Tetragonal Nb2VZn from first principles

Nb2VZn was derived from Ti2VZn (P4/mmm) by replacing Ti by Nb.

Method
The geometry is from r2SCAN (our DFT code, 500 eV cutoff) under symmetry constraints. Values from PBEsol (our DFT code) follow a separate relaxation.

Computing times, on virtual CPUs of a shared AMD EPYC server
Method | k-points | One run
r2SCAN (our DFT code) | 12×12×6 | 41 s on 1 CPU
PBEsol (our DFT code) | 12×12×6 | 27 s on 1 CPU
TM (VASP) | 12×12×6 | not given
rSCAN (GPAW) | 12×12×6 | not given
HSE06 (our DFT code) | 10×10×5 | 84 s on 2 CPUs
HISS+SOC (our DFT code) | 10×10×5 | 5.1 min on 8 CPUs
RPA@r2SCAN (VASP) | n/a | not given
One run is the wall time to compute the 4-atom cell from scratch, at fixed geometry with those k-points, plus any analysis of its bands, orbitals and charges, which differs between methods. The RPA's time for a cell covers about twenty starts of its program, on the primitive cell and several k-meshes, which count as one run.

The plasma energy is the unscreened one, from the bands' slopes on the Fermi surface, which was sampled on a fine grid of its own, and not on the k-mesh. It is not the plasmon's energy, which is shifted by transitions between bands. Among metals that have been measured, Drude fits to optical data mostly come within 10% of such values for simple and noble metals. They are up to about 40% lower for transition metals and their compounds, and lower still for strongly correlated ones. The mean over directions is a root mean square. The resistivity is only the part that phonons cause in a perfect, ordered crystal, by the Boltzmann equation with harmonic phonons and no thermal expansion. In tests, half of 74 compounds measured 1.1 to 2 times r2SCAN's value, or 1.2 to 2.1 times PBEsol's, in part from their defects. A quarter measured more, carbides often several times as much, and a few about a third less than was computed. With a mean free path under about 3 nm a real metal's resistivity begins to saturate. That is left out, and may be why PBEsol puts titanium's and vanadium's about 25% high. Vanadium's is 60% high in r2SCAN, which makes its coupling too strong. The mean over directions is the inverse of the mean conductivity, and is near a polycrystal's value.

Structure
data_Nb2VZn
_symmetry_space_group_name_H-M 'P4/mmm'
_symmetry_Int_Tables_number 123
_cell_length_a 3.248
_cell_length_b 3.248
_cell_length_c 6.002
_cell_angle_alpha 90
_cell_angle_beta 90
_cell_angle_gamma 90
loop_
_atom_site_label
_atom_site_fract_x
_atom_site_fract_y
_atom_site_fract_z
Nb1 0 0 0.2423
V1 0.5 0.5 0
Zn1 0.5 0.5 0.5

Stability
At 0 K, r2SCAN finds no imaginary vibration in a supercell of 128 atoms. The RPA's numerical error is about 5 meV per atom in a crystal with a clear gap and 15 in one without, or at times three times that, so it doesn't resolve smaller differences. In RPA@r2SCAN (VASP), at the r2SCAN geometry, this crystal's formation energy from the elements is −0.005 eV/atom.

Properties
Property | Method and value
Formation energy (eV/atom) | r2SCAN gives −0.029, PBEsol gives −0.005
Volume per atom (Å³) | r2SCAN gives 15.83, PBEsol gives 15.44
Resistivity from phonons at 300 K (mean over directions), in μΩ cm | r2SCAN gives 41.1, PBEsol gives 37.0
Drude plasma energy (mean over directions), in eV | r2SCAN gives 4.79, PBEsol gives 4.87

It has no band gap in r2SCAN, and the states at the Fermi level are mainly Nb d and V d. It has none in HSE06 or HISS+SOC either.